Relaxed structures: NbW4

Films of NbW4 with (100) faces were cut to different thicknesses. Each has the bulk's composition, and bare surfaces. Indices refer to the conventional cell of the ordered crystal (C2/m). On the cubic axes of the simpler crystal in which Nb and W aren't told apart, (100) is of the type {211}. The in-plane lattice was held at the bulk's, and all atoms relaxed.

The (100) surface of NbW4 (C2/m), 6.5 Å film, relaxed in r2SCAN:
5
Lattice="4.5067 0 0 0 2.7664 0 0 0 18.201" pbc="T T F"
W 2.253 2.745 6.637
W 0 0.894 7.771
Nb 2.253 1.844 9.1
W 0 0.028 10.43
W 2.253 0.943 11.564

The (100) surface of NbW4 (C2/m), 6.5 Å film, relaxed in PBEsol:
5
Lattice="4.4846 0 0 0 2.7506 0 0 0 18.201" pbc="T T F"
W 2.242 2.718 6.651
W 0 0.891 7.774
Nb 2.242 1.833 9.1
W 0 0.025 10.427
W 2.242 0.949 11.55

The (100) surface of NbW4 (C2/m), 13.0 Å film, relaxed in r2SCAN:
10
Lattice="4.5067 0 0 0 2.7664 0 0 0 24.676" pbc="T T F"
W 2.253 2.688 6.63
W 0 0.906 7.738
Nb 2.253 1.847 9.072
W 0 2.765 10.409
W 2.253 0.917 11.702
W 0 1.849 12.974
W 2.253 0 14.267
Nb 0 0.918 15.604
W 2.253 1.86 16.938
W 0 0.077 18.046

The (100) surface of NbW4 (C2/m), 13.0 Å film, relaxed in PBEsol:
10
Lattice="4.4846 0 0 0 2.7506 0 0 0 24.676" pbc="T T F"
W 2.242 2.673 6.663
W 0 0.898 7.766
Nb 2.242 1.833 9.096
W 0 2.746 10.415
W 2.242 0.914 11.706
W 0 1.835 12.97
W 2.242 0.003 14.261
Nb 0 0.916 15.581
W 2.242 1.851 16.91
W 0 0.077 18.013

The (100) surface of NbW4 (C2/m), 19.4 Å film, relaxed in r2SCAN:
15
Lattice="4.5067 0 0 0 2.7664 0 0 0 31.1511" pbc="T T F"
W 2.253 2.694 6.614
W 0 0.905 7.724
Nb 2.253 1.853 9.056
W 0 0.005 10.387
W 2.253 0.915 11.687
W 0 1.853 12.957
W 2.253 0.006 14.248
Nb 0 0.921 15.576
W 2.253 1.837 16.903
W 0 2.757 18.194
W 2.253 0.928 19.465
W 0 1.838 20.764
Nb 2.253 2.756 22.095
W 0 0.938 23.427
W 2.253 1.915 24.537

The (100) surface of NbW4 (C2/m), 19.4 Å film, relaxed in PBEsol:
15
Lattice="4.4846 0 0 0 2.7506 0 0 0 31.1511" pbc="T T F"
W 2.242 2.684 6.66
W 0 0.903 7.765
Nb 2.242 1.844 9.093
W 0 0.006 10.41
W 2.242 0.915 11.704
W 0 1.843 12.972
W 2.242 0.009 14.257
Nb 0 0.916 15.576
W 2.242 1.824 16.894
W 0 2.74 18.179
W 2.242 0.917 19.447
W 0 1.826 20.741
Nb 2.242 2.739 22.058
W 0 0.93 23.386
W 2.242 1.899 24.491
